Computed properties of NbIr4Al (F-43m)

NbIr4Al was modelled from NbCo4Al (F-43m) by replacing Co by Ir.

r2SCAN: meta-GGA DFT (our DFT code), gave the structure
HSE06: hybrid DFT (our DFT code), relaxed for itself
PBEsol: plane-wave DFT (our DFT code), relaxed for itself
PET-OMat-S: machine-learned potential, relaxed for itself

Computing times, on virtual CPUs of a shared AMD EPYC server
Method | k-points | One run
r2SCAN (our DFT code) | 10×10×10 | 47 s on 1 CPU
r2SCAN (VASP) | 10×10×10 | not given
PBEsol (our DFT code) | 10×10×10 | 32 s on 1 CPU
MS-PBEl (VASP) | 10×10×10 | not given
r2SCAN (our DFT code, second run) | 10×10×10 | 2.2 min on 1 CPU
HSE06 (our DFT code) | 8×8×8 | 98 s on 6 CPUs
PET-OMat-S | n/a | under 1 s on 1 CPU
PBEsol+DMFT (w2dynamics) | 14×14×14 | not given
One run is the wall time to compute the 6-atom cell from scratch, at fixed geometry with those k-points, plus any analysis of its bands, orbitals and charges, which differs between methods. DMFT's k-points and times are for primitive cells, which can have fewer atoms, and one run covers its bands and all the iterations of its loop.

A machine-learned potential finds that this structure, once disturbed, distorts and gains at least 319 meV per atom. HSE06 tends to make a metal's bands too wide and its moments too large, so a GGA is often nearer to measurement. The density of states is a broadened average over interpolated bands, and can be 20% or more from the value at the Fermi level itself.

data_NbIr4Al
_symmetry_space_group_name_H-M 'F-43m'
_symmetry_Int_Tables_number 216
_cell_length_a 7.245
_cell_length_b 7.245
_cell_length_c 7.245
_cell_angle_alpha 90
_cell_angle_beta 90
_cell_angle_gamma 90
loop_
_atom_site_label
_atom_site_fract_x
_atom_site_fract_y
_atom_site_fract_z
Al1 0.25 0.25 0.25
Ir1 0.1244 0.1244 0.6244
Nb1 0 0 0

Property | Method and value
Formation energy (eV/atom) | r2SCAN gives −0.119, HSE06 gives −0.155, PBEsol gives −0.077, PET-OMat-S gives −0.108
Volume per atom (Å³) | r2SCAN gives 15.85, HSE06 gives 15.66, PBEsol gives 15.69, PET-OMat-S gives 16.22
Density of states at E_F (states/eV per atom) | r2SCAN gives 0.86, HSE06 gives 0.64, PBEsol gives 0.87
Highest phonon at Γ (cm⁻¹) | HSE06 gives 292, PBEsol gives 297, PET-OMat-S gives 289

It has no band gap in r2SCAN, and the states at the Fermi level are mainly Ir d. It has none in HSE06 either. Dynamical mean-field theory (PBEsol+DMFT in w2dynamics; U = 3 eV and J = 0.48 eV on Nb d) describes the paramagnet at 600 K. Such results depend on U and J. The paramagnet is a Fermi liquid. It has a mass enhancement of 1.0 and no large unscreened d moment.

At 0 K, r2SCAN finds a vibration that is very soft or unstable.